Relaxed structures: Rb2H2S

In Rb2H2S, every Rb atom was replaced by K or Cs. Each began in the structure of Rb2H2S, and the atoms and the lattice relaxed within its symmetry.

Rb2H2S (I4/mmm), relaxed in PBEsol (Quantum ESPRESSO):
{"group": "I4/mmm", "cell": {"a": 5.54, "c": 7.351}, "sites": [["H", "4e", 0, 0, 0.4476], ["Rb", "4d", 0, 0.5, 0.25], ["S", "2a", 0, 0, 0]]}

Rb2H2S (I4/mmm), relaxed in r2SCAN (VASP):
{"group": "I4/mmm", "cell": {"a": 5.608, "c": 7.481}, "sites": [["H", "4e", 0, 0, 0.4498], ["Rb", "4d", 0, 0.5, 0.25], ["S", "2a", 0, 0, 0]]}

Rb2H2S (I4/mmm), relaxed in LDA (GPAW):
{"group": "I4/mmm", "cell": {"a": 5.434, "c": 7.117}, "sites": [["H", "4e", 0, 0, 0.4448], ["Rb", "4d", 0, 0.5, 0.25], ["S", "2a", 0, 0, 0]]}

K2H2S (I4/mmm), relaxed in PBEsol (Quantum ESPRESSO):
{"group": "I4/mmm", "cell": {"a": 5.294, "c": 6.996}, "sites": [["H", "4e", 0, 0, 0.4448], ["K", "4d", 0, 0.5, 0.25], ["S", "2a", 0, 0, 0]]}

K2H2S (I4/mmm), relaxed in r2SCAN (VASP):
{"group": "I4/mmm", "cell": {"a": 5.356, "c": 7.137}, "sites": [["H", "4e", 0, 0, 0.4473], ["K", "4d", 0, 0.5, 0.25], ["S", "2a", 0, 0, 0]]}

K2H2S (I4/mmm), relaxed in LDA (GPAW):
{"group": "I4/mmm", "cell": {"a": 5.199, "c": 6.8}, "sites": [["H", "4e", 0, 0, 0.442], ["K", "4d", 0, 0.5, 0.25], ["S", "2a", 0, 0, 0]]}

Cs2H2S (I4/mmm), relaxed in PBEsol (Quantum ESPRESSO):
{"group": "I4/mmm", "cell": {"a": 5.76, "c": 7.713}, "sites": [["Cs", "4d", 0, 0.5, 0.25], ["H", "4e", 0, 0, 0.4502], ["S", "2a", 0, 0, 0]]}

Cs2H2S (I4/mmm), relaxed in r2SCAN (VASP):
{"group": "I4/mmm", "cell": {"a": 5.878, "c": 7.916}, "sites": [["Cs", "4d", 0, 0.5, 0.25], ["H", "4e", 0, 0, 0.4527], ["S", "2a", 0, 0, 0]]}

Cs2H2S (I4/mmm), relaxed in LDA (GPAW):
{"group": "I4/mmm", "cell": {"a": 5.662, "c": 7.507}, "sites": [["Cs", "4d", 0, 0.5, 0.25], ["H", "4e", 0, 0, 0.4479], ["S", "2a", 0, 0, 0]]}

Cs2H2S (I4/mmm), held on the lattice of Rb2H2S, relaxed in HSE06 (VASP):
{"group": "I4/mmm", "cell": {"a": 5.628, "c": 7.539}, "sites": [["Cs", "4d", 0, 0.5, 0.25], ["H", "4e", 0, 0, 0.4503], ["S", "2a", 0, 0, 0]]}

Cs2H2S (I4/mmm), held on the lattice of Rb2H2S, relaxed in PBEsol (Quantum ESPRESSO):
{"group": "I4/mmm", "cell": {"a": 5.54, "c": 7.35}, "sites": [["Cs", "4d", 0, 0.5, 0.25], ["H", "4e", 0, 0, 0.4476], ["S", "2a", 0, 0, 0]]}

Cs2H2S (I4/mmm), held on the lattice of Rb2H2S, relaxed in r2SCAN (VASP):
{"group": "I4/mmm", "cell": {"a": 5.608, "c": 7.481}, "sites": [["Cs", "4d", 0, 0.5, 0.25], ["H", "4e", 0, 0, 0.4499], ["S", "2a", 0, 0, 0]]}

Cs2H2S (I4/mmm), held on the lattice of Rb2H2S, relaxed in LDA (GPAW):
{"group": "I4/mmm", "cell": {"a": 5.434, "c": 7.117}, "sites": [["Cs", "4d", 0, 0.5, 0.25], ["H", "4e", 0, 0, 0.4449], ["S", "2a", 0, 0, 0]]}
